Relaxed structures: Sc2VO5

In Sc2VO5, one V atom in 5 (4-fold site) was replaced by Nb, In or Sb. All runs used one cell of 40 atoms, in which the atoms and the lattice relaxed.

Sc2VO5 (I-4), spin-polarized, relaxed in r2SCAN:
{"group": "I-4", "cell": {"a": 7.775, "c": 14.543}, "sites": [["O", "2c", 0, 0.5, 0.25], ["O", "4f", 0, 0.5, 0.0755], ["O", "4f", 0, 0.5, 0.6146], ["O", "8g", 0.0745, 0.1637, 0.9306], ["O", "8g", 0.0839, 0.1914, 0.2212], ["O", "8g", 0.093, 0.2468, 0.7526], ["O", "8g", 0.1079, 0.1611, 0.408], ["O", "8g", 0.1898, 0.2397, 0.5767], ["Sc", "4e", 0, 0, 0.3097], ["Sc", "8g", 0.0489, 0.7039, 0.5094], ["Sc", "8g", 0.1308, 0.6786, 0.1738], ["V", "2a", 0, 0, 0], ["V", "8g", 0.1024, 0.7056, 0.8338]]}

Sc2VO5 (I-4), spin-polarized, relaxed in PBEsol:
{"group": "I-4", "cell": {"a": 7.747, "c": 14.436}, "sites": [["O", "2c", 0, 0.5, 0.25], ["O", "4f", 0, 0.5, 0.074], ["O", "4f", 0, 0.5, 0.6214], ["O", "8g", 0.0726, 0.1662, 0.9298], ["O", "8g", 0.0852, 0.1921, 0.2202], ["O", "8g", 0.0947, 0.2443, 0.7518], ["O", "8g", 0.1062, 0.1611, 0.4074], ["O", "8g", 0.1899, 0.2402, 0.5745], ["Sc", "4e", 0, 0, 0.3081], ["Sc", "8g", 0.049, 0.7052, 0.5093], ["Sc", "8g", 0.1317, 0.6792, 0.1742], ["V", "2a", 0, 0, 0], ["V", "8g", 0.1032, 0.7039, 0.8345]]}

Nb substituting for V (4-fold site) in Sc2VO5 (I-4), 1 in 5, spin-polarized, relaxed in r2SCAN:
{"group": "I-4", "cell": {"a": 7.789, "c": 14.602}, "sites": [["Nb", "2a", 0, 0, 0], ["O", "2c", 0, 0.5, 0.25], ["O", "4f", 0, 0.5, 0.0745], ["O", "4f", 0, 0.5, 0.616], ["O", "8g", 0.0834, 0.1916, 0.2205], ["O", "8g", 0.0859, 0.1721, 0.9253], ["O", "8g", 0.0924, 0.2462, 0.7504], ["O", "8g", 0.103, 0.1591, 0.408], ["O", "8g", 0.1954, 0.2473, 0.5744], ["Sc", "4e", 0, 0, 0.3083], ["Sc", "8g", 0.0498, 0.7044, 0.5101], ["Sc", "8g", 0.1331, 0.6772, 0.1742], ["V", "8g", 0.1003, 0.7046, 0.8333]]}

Nb substituting for V (4-fold site) in Sc2VO5 (I-4), 1 in 5, spin-polarized, relaxed in PBEsol:
{"group": "I-4", "cell": {"a": 7.766, "c": 14.495}, "sites": [["Nb", "2a", 0, 0, 0], ["O", "2c", 0, 0.5, 0.25], ["O", "4f", 0, 0.5, 0.0727], ["O", "4f", 0, 0.5, 0.6236], ["O", "8g", 0.0844, 0.1744, 0.9252], ["O", "8g", 0.0846, 0.1923, 0.2194], ["O", "8g", 0.0944, 0.2432, 0.75], ["O", "8g", 0.1017, 0.1595, 0.4073], ["O", "8g", 0.194, 0.2468, 0.5724], ["Sc", "4e", 0, 0, 0.3068], ["Sc", "8g", 0.05, 0.7061, 0.5098], ["Sc", "8g", 0.134, 0.6777, 0.1747], ["V", "8g", 0.1024, 0.7021, 0.8336]]}

In substituting for V (4-fold site) in Sc2VO5 (I-4), 1 in 5, spin-polarized, relaxed in r2SCAN:
{"group": "I-4", "cell": {"a": 7.768, "c": 14.56}, "sites": [["In", "2a", 0, 0, 0], ["O", "2c", 0, 0.5, 0.25], ["O", "4f", 0, 0.5, 0.0712], ["O", "4f", 0, 0.5, 0.6214], ["O", "8g", 0.0847, 0.1878, 0.2168], ["O", "8g", 0.0916, 0.159, 0.4083], ["O", "8g", 0.0923, 0.25, 0.7455], ["O", "8g", 0.0939, 0.192, 0.9182], ["O", "8g", 0.1996, 0.2591, 0.5719], ["Sc", "4e", 0, 0, 0.307], ["Sc", "8g", 0.0644, 0.7003, 0.5144], ["Sc", "8g", 0.1355, 0.6785, 0.1719], ["V", "8g", 0.0962, 0.7089, 0.8374]]}

In substituting for V (4-fold site) in Sc2VO5 (I-4), 1 in 5, spin-polarized, relaxed in PBEsol:
{"group": "I-4", "cell": {"a": 7.738, "c": 14.481}, "sites": [["In", "2a", 0, 0, 0], ["O", "2c", 0, 0.5, 0.25], ["O", "4f", 0, 0.5, 0.0707], ["O", "4f", 0, 0.5, 0.6255], ["O", "8g", 0.0853, 0.1884, 0.2158], ["O", "8g", 0.0909, 0.1593, 0.4076], ["O", "8g", 0.0935, 0.2483, 0.745], ["O", "8g", 0.0935, 0.1936, 0.9179], ["O", "8g", 0.1973, 0.2577, 0.5703], ["Sc", "4e", 0, 0, 0.3061], ["Sc", "8g", 0.0631, 0.7018, 0.5138], ["Sc", "8g", 0.1366, 0.6785, 0.1725], ["V", "8g", 0.0961, 0.708, 0.8378]]}

Sb substituting for V (4-fold site) in Sc2VO5 (I-4), 1 in 5, spin-polarized, relaxed in r2SCAN:
{"group": "I-4", "cell": {"a": 7.79, "c": 14.62}, "sites": [["O", "2c", 0, 0.5, 0.25], ["O", "4f", 0, 0.5, 0.0745], ["O", "4f", 0, 0.5, 0.6161], ["O", "8g", 0.0834, 0.1918, 0.2206], ["O", "8g", 0.0867, 0.1754, 0.9237], ["O", "8g", 0.0921, 0.2464, 0.7504], ["O", "8g", 0.1027, 0.1588, 0.408], ["O", "8g", 0.1964, 0.2479, 0.5742], ["Sb", "2a", 0, 0, 0], ["Sc", "4e", 0, 0, 0.3081], ["Sc", "8g", 0.0501, 0.7043, 0.51], ["Sc", "8g", 0.1331, 0.677, 0.1743], ["V", "8g", 0.1006, 0.7045, 0.8334]]}

Sb substituting for V (4-fold site) in Sc2VO5 (I-4), 1 in 5, spin-polarized, relaxed in PBEsol:
{"group": "I-4", "cell": {"a": 7.759, "c": 14.536}, "sites": [["O", "2c", 0, 0.5, 0.25], ["O", "4f", 0, 0.5, 0.0725], ["O", "4f", 0, 0.5, 0.6236], ["O", "8g", 0.0845, 0.192, 0.2191], ["O", "8g", 0.0865, 0.1815, 0.9217], ["O", "8g", 0.0937, 0.2449, 0.749], ["O", "8g", 0.0996, 0.1589, 0.4075], ["O", "8g", 0.1965, 0.2494, 0.5718], ["Sb", "2a", 0, 0, 0], ["Sc", "4e", 0, 0, 0.3063], ["Sc", "8g", 0.0517, 0.7053, 0.5101], ["Sc", "8g", 0.1348, 0.6776, 0.1747], ["V", "8g", 0.1019, 0.7028, 0.8347]]}
